Crystal record: In6CPN (P-1)

This crystal was derived from Sc6CN2 (C2/m) by replacing Sc by In, then replacing 50% of the N by P in an ordered pattern.

The geometry is from r2SCAN (our DFT code, 500 eV cutoff) under symmetry constraints. Values from PBEsol (our DFT code) and the machine-learned potential PET-MAD-S 1.6 follow a separate relaxation.

Computing times, on virtual CPUs of a shared AMD EPYC server
Method | k-points | One run
r2SCAN (our DFT code) | 6×5×4 | 1.9 min on 2 CPUs
r2SCAN (VASP) | 6×5×4 | not given
PBEsol (our DFT code) | 6×5×4 | 93 s on 2 CPUs
r2SCAN+D4 (our DFT code) | 6×5×4 | 82 s on 2 CPUs
OFR2 (VASP) | 6×5×4 | not given
HSE06 (our DFT code) | 6×5×4 | 83 s on 12 CPUs
PET-MAD-S 1.6 | n/a | under 1 s on 1 CPU
One run is the wall time to compute the 18-atom cell from scratch, at fixed geometry with those k-points, plus any analysis of its bands, orbitals and charges, which differs between methods.

The formation energy's elemental references include diamond-cubic C and orthorhombic P. The density of states is a broadened average over interpolated bands, and can be 20% or more from the value at the Fermi level itself.

The crystal is triclinic (P-1). Its primitive cell in POSCAR format:
In6CPN
1.0
-6.0309 -1.7827 -0.1672
-0.0403 7.268 0.0006
1.1152 -0.0083 -7.9935
C P N In
2 2 2 12
Direct
0 0 0
0 0.5 0
0.3495 0.8361 0.3353
0.6505 0.1639 0.6647
0.351 0.3474 0.3344
0.649 0.6526 0.6656
0.6146 0.8799 0.878
0.6314 0.4323 0.875
0.3854 0.1201 0.122
0.3686 0.5677 0.125
0.76 0.8995 0.4843
0.7223 0.4448 0.4489
0.24 0.1005 0.5157
0.2777 0.5552 0.5511
0.9283 0.7311 0.1821
0.9088 0.2301 0.1825
0.0717 0.2689 0.8179
0.0912 0.7699 0.8175

Method | Formation energy (eV/atom) | Volume per atom (Å³) | Bulk modulus (GPa) | Density of states within 0.4 eV of E_F (states/eV per atom)
r2SCAN | 0.291 | 19.57 | n/a | 0.22
PBEsol | 0.358 | 19.14 | n/a | 0.24
PET-MAD-S 1.6 | 0.280 | 20.13 | 55 | n/a

It has no band gap in r2SCAN, and the states at the Fermi level are mainly In p and In s. It has none in HSE06 either.

At 0 K, PET-MAD-S 1.6 finds no imaginary vibration in a supercell of 36 atoms. In r2SCAN it is unstable against its elements.